Relaxed structures: HfSe2

Biaxial strain was applied to HfSe2 in the (0001) plane. Positive strain is tensile. The atoms and the rest of the lattice relaxed, so that the only stress is the imposed one.

HfSe2 (P-3m1), -1% biaxial strain in the (0001) plane, relaxed in LDA (Quantum ESPRESSO):
{"group": "P-3m1", "cell": {"a": 3.643, "c": 6.01}, "sites": [["Hf", "1a", 0, 0, 0], ["Se", "2d", "1/3", "2/3", 0.2641]]}

HfSe2 (P-3m1), -1% biaxial strain in the (0001) plane, relaxed in r2SCAN+rVV10 (VASP):
{"group": "P-3m1", "cell": {"a": 3.712, "c": 6.24}, "sites": [["Hf", "1a", 0, 0, 0], ["Se", "2d", "1/3", "2/3", 0.2519]]}

HfSe2 (P-3m1), -2% biaxial strain in the (0001) plane, relaxed in PBE+D3(BJ) (GPAW):
{"group": "P-3m1", "cell": {"a": 3.641, "c": 6.11}, "sites": [["Hf", "1a", 0, 0, 0], ["Se", "2d", "1/3", "2/3", 0.2652]]}

HfSe2 (P-3m1), -2% biaxial strain in the (0001) plane, relaxed in LDA (Quantum ESPRESSO):
{"group": "P-3m1", "cell": {"a": 3.607, "c": 6.035}, "sites": [["Hf", "1a", 0, 0, 0], ["Se", "2d", "1/3", "2/3", 0.266]]}

HfSe2 (P-3m1), -2% biaxial strain in the (0001) plane, relaxed in r2SCAN+rVV10 (VASP):
{"group": "P-3m1", "cell": {"a": 3.674, "c": 6.266}, "sites": [["Hf", "1a", 0, 0, 0], ["Se", "2d", "1/3", "2/3", 0.2534]]}

HfSe2 (P-3m1), -3% biaxial strain in the (0001) plane, relaxed in LDA (Quantum ESPRESSO):
{"group": "P-3m1", "cell": {"a": 3.57, "c": 6.059}, "sites": [["Hf", "1a", 0, 0, 0], ["Se", "2d", "1/3", "2/3", 0.2678]]}

HfSe2 (P-3m1), -3% biaxial strain in the (0001) plane, relaxed in r2SCAN+rVV10 (VASP):
{"group": "P-3m1", "cell": {"a": 3.637, "c": 6.293}, "sites": [["Hf", "1a", 0, 0, 0], ["Se", "2d", "1/3", "2/3", 0.2548]]}

HfSe2 (P-3m1), -3% biaxial strain in the (0001) plane, other dimensions held, relaxed in PBE+D3(BJ) (GPAW):
{"group": "P-3m1", "cell": {"a": 3.604, "c": 6.066}, "sites": [["Hf", "1a", 0, 0, 0], ["Se", "2d", "1/3", "2/3", 0.2695]]}

HfSe2 (P-3m1), -3% biaxial strain in the (0001) plane, other dimensions held, relaxed in LDA (Quantum ESPRESSO):
{"group": "P-3m1", "cell": {"a": 3.57, "c": 5.986}, "sites": [["Hf", "1a", 0, 0, 0], ["Se", "2d", "1/3", "2/3", 0.2705]]}

HfSe2 (P-3m1), -3% biaxial strain in the (0001) plane, other dimensions held, relaxed in r2SCAN+rVV10 (VASP):
{"group": "P-3m1", "cell": {"a": 3.637, "c": 6.21}, "sites": [["Hf", "1a", 0, 0, 0], ["Se", "2d", "1/3", "2/3", 0.2578]]}
